Relaxed structures: MoP4

In MoP4, every Mo atom was replaced by Nb, Ta or W. Each began in the structure of MoP4, and the atoms and the lattice relaxed within its symmetry.

MoP4 (C2/c), relaxed in PBEsol (our DFT code):
{"group": "C2/c", "cell": {"a": 5.293, "b": 11.116, "c": 5.777, "beta": 110.5}, "sites": [["Mo", "4e", 0, 0.0579, 0.75], ["P", "8f", 0.2214, 0.4044, 0.818], ["P", "8f", 0.2229, 0.2797, 0.3099]]}

MoP4 (C2/c), relaxed in r2SCAN (our DFT code):
{"group": "C2/c", "cell": {"a": 5.324, "b": 11.168, "c": 5.86, "beta": 110.79}, "sites": [["Mo", "4e", 0, 0.0595, 0.75], ["P", "8f", 0.2207, 0.4064, 0.8164], ["P", "8f", 0.2221, 0.277, 0.311]]}

MoP4 (C2/c), relaxed in TM (VASP):
{"group": "C2/c", "cell": {"a": 5.297, "b": 11.141, "c": 5.769, "beta": 110.56}, "sites": [["Mo", "4e", 0, 0.0574, 0.75], ["P", "8f", 0.2202, 0.4033, 0.8162], ["P", "8f", 0.2221, 0.2795, 0.31]]}

MoP4 (C2/c), relaxed in HSE06 (our DFT code):
{"group": "C2/c", "cell": {"a": 5.292, "b": 11.112, "c": 5.804, "beta": 110.7}, "sites": [["Mo", "4e", 0, 0.0584, 0.75], ["P", "8f", 0.221, 0.4049, 0.8165], ["P", "8f", 0.2223, 0.2781, 0.3108]]}

MoP4 (C2/c), relaxed in optB88-vdW (SIESTA):
{"group": "C2/c", "cell": {"a": 5.403, "b": 11.266, "c": 5.909, "beta": 110.69}, "sites": [["Mo", "4e", 0, 0.0594, 0.75], ["P", "8f", 0.2213, 0.4072, 0.8175], ["P", "8f", 0.2223, 0.2779, 0.3102]]}

NbP4 (C2/c), relaxed in PBEsol (our DFT code):
{"group": "C2/c", "cell": {"a": 5.358, "b": 11.447, "c": 5.91, "beta": 110.34}, "sites": [["Nb", "4e", 0, 0.061, 0.75], ["P", "8f", 0.2186, 0.4041, 0.8169], ["P", "8f", 0.2223, 0.2751, 0.3105]]}

NbP4 (C2/c), relaxed in HSE06 (our DFT code):
{"group": "C2/c", "cell": {"a": 5.369, "b": 11.459, "c": 5.928, "beta": 110.4}, "sites": [["Nb", "4e", 0, 0.0617, 0.75], ["P", "8f", 0.218, 0.405, 0.8156], ["P", "8f", 0.2212, 0.2731, 0.311]]}

TaP4 (C2/c), relaxed in r2SCAN (our DFT code):
{"group": "C2/c", "cell": {"a": 5.393, "b": 11.424, "c": 6.003, "beta": 110.91}, "sites": [["P", "8f", 0.2195, 0.407, 0.8168], ["P", "8f", 0.2219, 0.273, 0.3123], ["Ta", "4e", 0, 0.063, 0.75]]}

TaP4 (C2/c), relaxed in HSE06 (our DFT code):
{"group": "C2/c", "cell": {"a": 5.369, "b": 11.403, "c": 5.947, "beta": 110.64}, "sites": [["P", "8f", 0.2191, 0.4058, 0.8164], ["P", "8f", 0.2219, 0.2734, 0.3118], ["Ta", "4e", 0, 0.0623, 0.75]]}

WP4 (C2/c), relaxed in PBEsol (our DFT code):
{"group": "C2/c", "cell": {"a": 5.304, "b": 11.111, "c": 5.802, "beta": 110.76}, "sites": [["P", "8f", 0.2219, 0.4044, 0.818], ["P", "8f", 0.2234, 0.2797, 0.311], ["W", "4e", 0, 0.0583, 0.75]]}

WP4 (C2/c), relaxed in TM (VASP):
{"group": "C2/c", "cell": {"a": 5.301, "b": 11.115, "c": 5.785, "beta": 110.75}, "sites": [["P", "8f", 0.2209, 0.4034, 0.8166], ["P", "8f", 0.2228, 0.2797, 0.311], ["W", "4e", 0, 0.0577, 0.75]]}

WP4 (C2/c), relaxed in HSE06 (our DFT code):
{"group": "C2/c", "cell": {"a": 5.298, "b": 11.112, "c": 5.825, "beta": 110.84}, "sites": [["P", "8f", 0.2213, 0.4048, 0.8166], ["P", "8f", 0.2228, 0.2782, 0.3117], ["W", "4e", 0, 0.0587, 0.75]]}

WP4 (C2/c), relaxed in optB88-vdW (SIESTA):
{"group": "C2/c", "cell": {"a": 5.408, "b": 11.244, "c": 5.93, "beta": 110.93}, "sites": [["P", "8f", 0.2224, 0.4074, 0.8181], ["P", "8f", 0.2231, 0.2781, 0.3111], ["W", "4e", 0, 0.0599, 0.75]]}

NbP4 (C2/c), held on the lattice of MoP4, relaxed in PBEsol (our DFT code):
{"group": "C2/c", "cell": {"a": 5.293, "b": 11.116, "c": 5.777, "beta": 110.51}, "sites": [["Nb", "4e", 0, 0.0584, 0.75], ["P", "8f", 0.2165, 0.4016, 0.8184], ["P", "8f", 0.2215, 0.2788, 0.3103]]}

NbP4 (C2/c), held on the lattice of MoP4, relaxed in r2SCAN (our DFT code):
{"group": "C2/c", "cell": {"a": 5.324, "b": 11.167, "c": 5.86, "beta": 110.79}, "sites": [["Nb", "4e", 0, 0.0606, 0.75], ["P", "8f", 0.216, 0.4039, 0.8167], ["P", "8f", 0.2204, 0.2757, 0.3112]]}

NbP4 (C2/c), held on the lattice of MoP4, relaxed in HSE06 (our DFT code):
{"group": "C2/c", "cell": {"a": 5.293, "b": 11.112, "c": 5.804, "beta": 110.69}, "sites": [["Nb", "4e", 0, 0.0596, 0.75], ["P", "8f", 0.2161, 0.4027, 0.8172], ["P", "8f", 0.2208, 0.2767, 0.311]]}
